Relaxed structures: TiV2N

In TiV2N, every V atom was replaced by Mo or Ta. Each began in the structure of TiV2N, and the atoms and the lattice relaxed within its symmetry.

TiV2N (P4/nmm), relaxed in LDA (VASP):
{"group": "P4/nmm", "origin": 2, "cell": {"a": 2.972, "c": 10.057}, "sites": [["N", "2c", 0.25, 0.25, 0.1035], ["Ti", "2c", 0.25, 0.25, 0.9016], ["V", "2c", 0.25, 0.25, 0.2944], ["V", "2c", 0.25, 0.25, 0.5733]]}

TiV2N (P4/nmm), relaxed in SCAN (VASP):
{"group": "P4/nmm", "origin": 2, "cell": {"a": 3.018, "c": 10.147}, "sites": [["N", "2c", 0.25, 0.25, 0.1038], ["Ti", "2c", 0.25, 0.25, 0.9002], ["V", "2c", 0.25, 0.25, 0.2958], ["V", "2c", 0.25, 0.25, 0.5732]]}

TiV2N (P4/nmm), relaxed in HISS (our DFT code):
{"group": "P4/nmm", "origin": 2, "cell": {"a": 3.021, "c": 9.922}, "sites": [["N", "2c", 0.25, 0.25, 0.1039], ["Ti", "2c", 0.25, 0.25, 0.8995], ["V", "2c", 0.25, 0.25, 0.2961], ["V", "2c", 0.25, 0.25, 0.576]]}

TiMo2N (P4/nmm), relaxed in PBEsol (our DFT code):
{"group": "P4/nmm", "origin": 2, "cell": {"a": 3.055, "c": 10.739}, "sites": [["Mo", "2c", 0.25, 0.25, 0.2844], ["Mo", "2c", 0.25, 0.25, 0.5767], ["N", "2c", 0.25, 0.25, 0.0918], ["Ti", "2c", 0.25, 0.25, 0.9036]]}

TiMo2N (P4/nmm), relaxed in LDA (VASP):
{"group": "P4/nmm", "origin": 2, "cell": {"a": 3.035, "c": 10.707}, "sites": [["Mo", "2c", 0.25, 0.25, 0.284], ["Mo", "2c", 0.25, 0.25, 0.5764], ["N", "2c", 0.25, 0.25, 0.0918], ["Ti", "2c", 0.25, 0.25, 0.9041]]}

TiMo2N (P4/nmm), relaxed in SCAN (VASP):
{"group": "P4/nmm", "origin": 2, "cell": {"a": 3.075, "c": 10.773}, "sites": [["Mo", "2c", 0.25, 0.25, 0.2859], ["Mo", "2c", 0.25, 0.25, 0.578], ["N", "2c", 0.25, 0.25, 0.0909], ["Ti", "2c", 0.25, 0.25, 0.9005]]}

TiMo2N (P4/nmm), relaxed in HSE06 (our DFT code):
{"group": "P4/nmm", "origin": 2, "cell": {"a": 3.065, "c": 10.704}, "sites": [["Mo", "2c", 0.25, 0.25, 0.2857], ["Mo", "2c", 0.25, 0.25, 0.5782], ["N", "2c", 0.25, 0.25, 0.0905], ["Ti", "2c", 0.25, 0.25, 0.9021]]}

TiMo2N (P4/nmm), relaxed in HISS (our DFT code):
{"group": "P4/nmm", "origin": 2, "cell": {"a": 3.059, "c": 10.665}, "sites": [["Mo", "2c", 0.25, 0.25, 0.2856], ["Mo", "2c", 0.25, 0.25, 0.5788], ["N", "2c", 0.25, 0.25, 0.0897], ["Ti", "2c", 0.25, 0.25, 0.9017]]}

TiTa2N (P4/nmm), relaxed in PBEsol (our DFT code):
{"group": "P4/nmm", "origin": 2, "cell": {"a": 3.121, "c": 11.356}, "sites": [["N", "2c", 0.25, 0.25, 0.0913], ["Ta", "2c", 0.25, 0.25, 0.272], ["Ta", "2c", 0.25, 0.25, 0.5744], ["Ti", "2c", 0.25, 0.25, 0.9149]]}

TiTa2N (P4/nmm), relaxed in LDA (VASP):
{"group": "P4/nmm", "origin": 2, "cell": {"a": 3.095, "c": 11.315}, "sites": [["N", "2c", 0.25, 0.25, 0.0912], ["Ta", "2c", 0.25, 0.25, 0.2721], ["Ta", "2c", 0.25, 0.25, 0.5738], ["Ti", "2c", 0.25, 0.25, 0.9151]]}

TiTa2N (P4/nmm), relaxed in SCAN (VASP):
{"group": "P4/nmm", "origin": 2, "cell": {"a": 3.143, "c": 11.251}, "sites": [["N", "2c", 0.25, 0.25, 0.0927], ["Ta", "2c", 0.25, 0.25, 0.2747], ["Ta", "2c", 0.25, 0.25, 0.574], ["Ti", "2c", 0.25, 0.25, 0.9137]]}

TiTa2N (P4/nmm), relaxed in SCAN+rVV10 (VASP):
{"group": "P4/nmm", "origin": 2, "cell": {"a": 3.138, "c": 11.247}, "sites": [["N", "2c", 0.25, 0.25, 0.0924], ["Ta", "2c", 0.25, 0.25, 0.2748], ["Ta", "2c", 0.25, 0.25, 0.574], ["Ti", "2c", 0.25, 0.25, 0.9132]]}

TiTa2N (P4/nmm), relaxed in HSE06 (our DFT code):
{"group": "P4/nmm", "origin": 2, "cell": {"a": 3.158, "c": 11.301}, "sites": [["N", "2c", 0.25, 0.25, 0.0916], ["Ta", "2c", 0.25, 0.25, 0.2719], ["Ta", "2c", 0.25, 0.25, 0.5756], ["Ti", "2c", 0.25, 0.25, 0.9152]]}

TiTa2N (P4/nmm), relaxed in HISS (our DFT code):
{"group": "P4/nmm", "origin": 2, "cell": {"a": 3.158, "c": 11.26}, "sites": [["N", "2c", 0.25, 0.25, 0.0915], ["Ta", "2c", 0.25, 0.25, 0.2714], ["Ta", "2c", 0.25, 0.25, 0.5761], ["Ti", "2c", 0.25, 0.25, 0.9154]]}

TiTa2N (P4/nmm), held on the lattice of TiV2N, relaxed in r2SCAN (our DFT code):
{"group": "P4/nmm", "origin": 2, "cell": {"a": 3.022, "c": 10.182}, "sites": [["N", "2c", 0.25, 0.25, 0.088], ["Ta", "2c", 0.25, 0.25, 0.2787], ["Ta", "2c", 0.25, 0.25, 0.5748], ["Ti", "2c", 0.25, 0.25, 0.9031]]}

TiTa2N (P4/nmm), held on the lattice of TiV2N, relaxed in PBEsol (our DFT code):
{"group": "P4/nmm", "origin": 2, "cell": {"a": 2.996, "c": 10.144}, "sites": [["N", "2c", 0.25, 0.25, 0.0878], ["Ta", "2c", 0.25, 0.25, 0.2785], ["Ta", "2c", 0.25, 0.25, 0.5746], ["Ti", "2c", 0.25, 0.25, 0.9033]]}

TiTa2N (P4/nmm), held on the lattice of TiV2N, relaxed in LDA (VASP):
{"group": "P4/nmm", "origin": 2, "cell": {"a": 2.972, "c": 10.057}, "sites": [["N", "2c", 0.25, 0.25, 0.0874], ["Ta", "2c", 0.25, 0.25, 0.2787], ["Ta", "2c", 0.25, 0.25, 0.5747], ["Ti", "2c", 0.25, 0.25, 0.9027]]}

TiTa2N (P4/nmm), held on the lattice of TiV2N, relaxed in SCAN (VASP):
{"group": "P4/nmm", "origin": 2, "cell": {"a": 3.018, "c": 10.146}, "sites": [["N", "2c", 0.25, 0.25, 0.0885], ["Ta", "2c", 0.25, 0.25, 0.2803], ["Ta", "2c", 0.25, 0.25, 0.5748], ["Ti", "2c", 0.25, 0.25, 0.9012]]}

TiTa2N (P4/nmm), held on the lattice of TiV2N, relaxed in HSE06 (our DFT code):
{"group": "P4/nmm", "origin": 2, "cell": {"a": 3.015, "c": 10.054}, "sites": [["N", "2c", 0.25, 0.25, 0.0876], ["Ta", "2c", 0.25, 0.25, 0.2788], ["Ta", "2c", 0.25, 0.25, 0.575], ["Ti", "2c", 0.25, 0.25, 0.9028]]}

TiTa2N (P4/nmm), held on the lattice of TiV2N, relaxed in HISS (our DFT code):
{"group": "P4/nmm", "origin": 2, "cell": {"a": 3.021, "c": 9.925}, "sites": [["N", "2c", 0.25, 0.25, 0.0874], ["Ta", "2c", 0.25, 0.25, 0.2794], ["Ta", "2c", 0.25, 0.25, 0.5754], ["Ti", "2c", 0.25, 0.25, 0.9019]]}
